Crystal record: MgPbF6 (P4/mmm)

This crystal was built from CdGeF6 (P4/mmm; itself made from AlF3 by substitution) by replacing Cd by Hg, then replacing Ge by Pb, then replacing Hg by Mg.

The geometry is from PBE+D3(BJ) (VASP, 520 eV cutoff) under symmetry constraints.

Computing times, on virtual CPUs of a shared server
Method | k-points | One run
PBE+D3(BJ) (VASP) | 9×9×5 | 4.2 min on 1 CPU
One run is the wall time to compute the 8-atom cell from scratch, at fixed geometry with those k-points, plus any analysis of its bands, orbitals and charges, which differs between methods.

A machine-learned potential finds that this structure, once disturbed, distorts and gains at least 148 meV per atom. The density of states is a broadened average over interpolated bands, and can be 20% or more from the value at the Fermi level itself. The orbitals' densities at the program's own Fermi level add up to more than the PBE+D3(BJ) density of states. Two such values in three are over 10% too low, and some by half.

The crystal is tetragonal (P4/mmm). Its primitive cell in POSCAR format:
MgPbF6
1.0
4.2184 0 0
0 4.2184 0
0 0 8.2253
F Pb Mg
6 1 1
Direct
0 0.5 0
0.5 0 0
0 0 0.2491
0 0.5 0.5
0.5 0 0.5
0 0 0.7509
0 0 0.5
0 0 0

Property | PBE+D3(BJ)
Formation energy (eV/atom) | −2.305
Volume per atom (Å³) | 18.30
Density of states at E_F (states/eV per atom) | 0.39

It has no band gap in PBE+D3(BJ), and the states at the Fermi level are mainly F p.